Relaxed structures: V4AlS8

In V4AlS8, every S atom was replaced by Se or Te. Each began in the structure of V4AlS8, and the atoms and the lattice relaxed within its symmetry.

V4AlTe8 (F-43m), spin-polarized, relaxed in PBE (VASP):
{"group": "F-43m", "cell": {"a": 11.123}, "sites": [["Al", "4a", 0, 0, 0], ["Te", "16e", 0.1305, 0.1305, 0.6305], ["Te", "16e", 0.1376, 0.1376, 0.1376], ["V", "16e", 0.1071, 0.1071, 0.3929]]}

V4AlSe8 (F-43m), held on the lattice of V4AlS8, spin-polarized, relaxed in PBE (VASP):
{"group": "F-43m", "cell": {"a": 9.714}, "sites": [["Al", "4a", 0, 0, 0], ["Se", "16e", 0.1368, 0.1368, 0.8632], ["Se", "16e", 0.1373, 0.1373, 0.3627], ["V", "16e", 0.1041, 0.1041, 0.6041]]}
